Relaxed structures: TaInSe2

The amount of Ga in TaInSe2 was varied, by putting it in place of one In atom in cells of 36 and 16 atoms. In each cell the atoms and the lattice relaxed.

TaInSe2 (P-6m2), relaxed in r2SCAN (VASP):
{"group": "P-6m2", "cell": {"a": 3.439, "c": 9.341}, "sites": [["In", "1a", 0, 0, 0], ["Se", "2g", 0, 0, 0.3224], ["Ta", "1d", "1/3", "2/3", 0.5]]}

Ga substituting for In in TaInSe2 (P-6m2), 11.1% Ga, relaxed in r2SCAN (VASP):
{"group": "P-6m2", "cell": {"a": 10.307, "c": 9.317}, "sites": [["Ga", "1c", "1/3", "2/3", 0], ["In", "1a", 0, 0, 0], ["In", "1e", "2/3", "1/3", 0], ["In", "6l", 0.0038, 0.3382, 0], ["Se", "2g", 0, 0, 0.3224], ["Se", "2h", "1/3", "2/3", 0.3188], ["Se", "2i", "2/3", "1/3", 0.3223], ["Se", "12o", 0.0002, 0.3338, 0.3222], ["Ta", "3k", 0.1114, 0.2228, 0.5], ["Ta", "3k", 0.1134, 0.5567, 0.5], ["Ta", "3k", 0.444, 0.222, 0.5]]}

Ga substituting for In in TaInSe2 (P-6m2), 11.1% Ga, relaxed in PBE (Quantum ESPRESSO):
{"group": "P-6m2", "cell": {"a": 10.347, "c": 9.449}, "sites": [["Ga", "1a", 0, 0, 0], ["In", "1c", "1/3", "2/3", 0], ["In", "1e", "2/3", "1/3", 0], ["In", "6l", 0.0007, 0.3299, 0], ["Se", "2g", 0, 0, 0.3199], ["Se", "2h", "1/3", "2/3", 0.3236], ["Se", "2i", "2/3", "1/3", 0.3239], ["Se", "12o", 0.0003, 0.3331, 0.3234], ["Ta", "3k", 0.1099, 0.2199, 0.5], ["Ta", "3k", 0.1106, 0.5553, 0.5], ["Ta", "3k", 0.4436, 0.2218, 0.5]]}

Ga substituting for In in TaInSe2 (P-6m2), 25% Ga, relaxed in r2SCAN (VASP):
{"group": "P-6m2", "cell": {"a": 6.864, "c": 9.307}, "sites": [["Ga", "1a", 0, 0, 0], ["In", "3j", 0.0012, 0.5006, 0], ["Se", "2g", 0, 0, 0.3149], ["Se", "6n", 0.0017, 0.5009, 0.3237], ["Ta", "1f", "2/3", "1/3", 0.5], ["Ta", "3k", 0.1613, 0.3225, 0.5]]}

Ga substituting for In in TaInSe2 (P-6m2), 25% Ga, relaxed in PBE (Quantum ESPRESSO):
{"group": "P-6m2", "cell": {"a": 6.888, "c": 9.404}, "sites": [["Ga", "1a", 0, 0, 0], ["In", "3j", 0.0016, 0.5008, 0], ["Se", "2g", 0, 0, 0.318], ["Se", "6n", 0.001, 0.5005, 0.3235], ["Ta", "1f", "2/3", "1/3", 0.5], ["Ta", "3k", 0.1637, 0.3274, 0.5]]}

Ga substituting for In in TaInSe2 (P-6m2), 25% Ga, relaxed in r2SCAN+rVV10 (VASP):
{"group": "P-6m2", "cell": {"a": 6.827, "c": 9.223}, "sites": [["Ga", "1a", 0, 0, 0], ["In", "3j", 0.0014, 0.5007, 0], ["Se", "2g", 0, 0, 0.313], ["Se", "6n", 0.0015, 0.5008, 0.3213], ["Ta", "1f", "2/3", "1/3", 0.5], ["Ta", "3k", 0.1618, 0.3236, 0.5]]}
